Computed properties of K2AsO3F (C2/c)

This crystal was modelled from Ag2AsO3F (C2/c; itself made from Ag2PO3F by substitution) by replacing Ag by K.

How was it computed?
Structure relaxed by PBEsol in a DFT program. Also run on that structure: the hybrid HSE06. Relaxed separately: the machine-learned potential SevenNet-l3i5.

Computing times, on virtual CPUs of a shared Intel Xeon (Granite Rapids) server
Method | k-points | One run
PBEsol | 7×7×2 | 2.5 min on 4 CPUs
r2SCAN | 7×7×2 | 3 min on 2 CPUs
HSE06 | 4×4×1 | 3 min on 12 CPUs
SevenNet-l3i5 | n/a | 1.3 s on 1 CPU
One run is the wall time to compute the 28-atom cell from scratch, at fixed geometry with those k-points, plus any analysis of its bands, orbitals and charges, which differs between methods.

An atom moved by 0.8 Å as the cell relaxed, so its bonds may not be those that it was built with.

Where are the atoms?
data_K2AsO3F
_symmetry_space_group_name_H-M 'C2/c'
_symmetry_Int_Tables_number 15
_cell_length_a 10.515
_cell_length_b 6.082
_cell_length_c 15.779
_cell_angle_alpha 90
_cell_angle_beta 92.17
_cell_angle_gamma 90
loop_
_atom_site_label
_atom_site_fract_x
_atom_site_fract_y
_atom_site_fract_z
O1 0.1695 0.3421 0.203
O2 0.0792 0.7445 0.1332
O3 0.1668 0.1068 0.3897
F1 0.1339 0.391 0.0339
As1 0.3162 0.0386 0.3699
K1 0.3414 0.0394 0.1394
K2 0 0.0393 0.25
K3 0 0 0

As has 1 F at 1.82 and 3 O at 1.67 Å.

What is known of its stability?
At 0 K, SevenNet-l3i5 finds no imaginary vibration at the zone centre.

What does the calculation predict?
Property | Method and value
Band gap (eV) | PBEsol gives 3.78, HSE06 gives 5.64
Formation energy (eV/atom) | PBEsol gives −1.890, SevenNet-l3i5 gives −1.874
Volume per atom (Å³) | PBEsol gives 18.01, SevenNet-l3i5 gives 19.25
Bulk modulus (GPa) | SevenNet-l3i5 gives 24
Harmonic-mean electron mass (m_e) | PBEsol gives 0.560

In PBEsol the gap is nearly direct; the valence edge is mainly O p.